Relaxed structures: Ca4CuGa

One point defect at a time was put into Ca4CuGa: Cu vacancy; Ga vacancy; O interstitial. The perfect cell has 24 atoms. Its lattice was held, and the atoms relaxed.

Ca4CuGa (I422), relaxed in r2SCAN:
{"group": "I422", "cell": {"a": 7.367, "c": 6.59}, "sites": [["Ca", "8j", 0.1801, 0.3199, 0.25], ["Cu", "2a", 0, 0, 0], ["Ga", "2b", 0, 0, 0.5]]}

Ca4CuGa (I422), relaxed in PBEsol:
{"group": "I422", "cell": {"a": 7.286, "c": 6.469}, "sites": [["Ca", "8j", 0.1786, 0.3214, 0.25], ["Cu", "2a", 0, 0, 0], ["Ga", "2b", 0, 0, 0.5]]}

A neutral Cu vacancy in Ca4CuGa (I422), 24-atom cell, relaxed in r2SCAN:
{"group": "I422", "cell": {"a": 10.418, "c": 13.18}, "sites": [["Ca", "16k", 0.068, 0.2531, 0.8693], ["Ca", "16k", 0.0743, 0.253, 0.3773], ["Cu", "2b", 0, 0, 0.5], ["Cu", "4d", 0, 0.5, 0.25], ["Ga", "4c", 0, 0.5, 0], ["Ga", "4e", 0, 0, 0.2682]]}

A neutral Cu vacancy in Ca4CuGa (I422), 24-atom cell, relaxed in PBEsol:
{"group": "I422", "cell": {"a": 10.304, "c": 12.938}, "sites": [["Ca", "16k", 0.0691, 0.253, 0.869], ["Ca", "16k", 0.0764, 0.2532, 0.3777], ["Cu", "2b", 0, 0, 0.5], ["Cu", "4d", 0, 0.5, 0.25], ["Ga", "4c", 0, 0.5, 0], ["Ga", "4e", 0, 0, 0.2698]]}

A neutral Ga vacancy in Ca4CuGa (I422), 24-atom cell, relaxed in r2SCAN:
{"group": "I422", "cell": {"a": 10.418, "c": 13.18}, "sites": [["Ca", "16k", 0.0672, 0.251, 0.6297], ["Ca", "16k", 0.0748, 0.253, 0.1226], ["Cu", "4c", 0, 0.5, 0], ["Cu", "4e", 0, 0, 0.2287], ["Ga", "2a", 0, 0, 0], ["Ga", "4d", 0, 0.5, 0.25]]}

A neutral Ga vacancy in Ca4CuGa (I422), 24-atom cell, relaxed in PBEsol:
{"group": "I422", "cell": {"a": 10.304, "c": 12.938}, "sites": [["Ca", "16k", 0.0688, 0.2501, 0.6294], ["Ca", "16k", 0.0761, 0.2534, 0.1224], ["Cu", "4c", 0, 0.5, 0], ["Cu", "4e", 0, 0, 0.2274], ["Ga", "2a", 0, 0, 0], ["Ga", "4d", 0, 0.5, 0.25]]}

A neutral O interstitial in Ca4CuGa (I422), 24-atom cell, relaxed in r2SCAN:
{"group": "F222", "cell": {"a": 13.18, "b": 14.733, "c": 14.733}, "sites": [["Ca", "16k", 0.1107, 0.0829, 0.4172], ["Ca", "16k", 0.1258, 0.0892, 0.9099], ["Ca", "16k", 0.1273, 0.1634, 0.6617], ["Ca", "16k", 0.1288, 0.161, 0.1589], ["Cu", "8g", 0, 0, 0.242], ["Cu", "8h", 0.25, 0.25, 0.5027], ["Ga", "8f", 0, 0.2427, 0], ["Ga", "8i", 0.25, 0.0002, 0.25], ["O", "4b", 0, 0, 0.5]]}

A neutral O interstitial in Ca4CuGa (I422), 24-atom cell, relaxed in PBEsol:
{"group": "F222", "cell": {"a": 12.938, "b": 14.573, "c": 14.573}, "sites": [["Ca", "16k", 0.1118, 0.0829, 0.4172], ["Ca", "16k", 0.1259, 0.0885, 0.9106], ["Ca", "16k", 0.1268, 0.1638, 0.6622], ["Ca", "16k", 0.1284, 0.1615, 0.1597], ["Cu", "8g", 0, 0, 0.2425], ["Cu", "8h", 0.25, 0.25, 0.5023], ["Ga", "8f", 0, 0.2431, 0], ["Ga", "8i", 0.25, 0.0002, 0.25], ["O", "4b", 0, 0, 0.5]]}
